Computed properties of LiTa3O8 (P21/c)

This crystal was built from LiNb3O8 (P21/c) by replacing Nb by Ta.

Structure relaxed by r2SCAN in our DFT code. Also run on that structure: the hybrid HSE06 (Quantum ESPRESSO). Relaxed separately: PBEsol (our DFT code).

Computing times, on virtual CPUs of a shared Intel Xeon server
Method | k-points | One run
r2SCAN (our DFT code) | 3×4×2 | 90 s on 4 CPUs
PBEsol (our DFT code) | 3×4×2 | 1.8 min on 2 CPUs
r2SCAN+rVV10 (our DFT code) | 3×4×2 | 1.7 min on 2 CPUs
HSE06 (Quantum ESPRESSO) | 2×2×1 | not given
DD-RSH-CAM (VASP) | 2×2×1 | not given
One run is the wall time to compute the 48-atom cell from scratch, at fixed geometry with those k-points, plus any analysis of its bands, orbitals and charges, which differs between methods. One run of DD-RSH-CAM (VASP) leaves out the run for its permittivity.

The HSE06 k-mesh misses a band edge, which was reached by a step of 0.08 eV along the r2SCAN bands. A static permittivity above about 25 can be sensitive to the pseudopotential for Ta. Programs then differ by 10 to 40%, and two that agree can share an error.

data_LiTa3O8
_symmetry_space_group_name_H-M 'P21/c'
_symmetry_Int_Tables_number 14
_cell_length_a 7.463
_cell_length_b 5.045
_cell_length_c 15.269
_cell_angle_alpha 90
_cell_angle_beta 107.26
_cell_angle_gamma 90
loop_
_atom_site_label
_atom_site_fract_x
_atom_site_fract_y
_atom_site_fract_z
Li1 0.2628 0.2564 0.4214
O1 0.0395 0.5785 0.1015
O2 0.3523 0.4348 0.0487
O3 0.223 0.085 0.1545
O4 0.0818 0.4331 0.2818
O5 0.7345 0.3997 0.1545
O6 0.5854 0.0882 0.2844
O7 0.8544 0.1059 0.0392
O8 0.4995 0.4366 0.4017
Ta1 0.5105 0.2595 0.1627
Ta2 0.2483 0.7568 0.0775
Ta3 0.002 0.7614 0.3334

At 0 K, r2SCAN finds no imaginary vibration at the zone centre.

Method | Band gap (eV) | Formation energy (eV/atom) | Volume per atom (Å³) | Mean static permittivity
r2SCAN | 4.18 | −3.040 | 11.44 | 27.5
HSE06 | 5.30 | n/a | n/a | n/a
PBEsol | 3.67 | −2.844 | 11.40 | 28.6

In r2SCAN the gap is indirect; the valence edge is mainly O p; the conduction edge is mainly Ta d.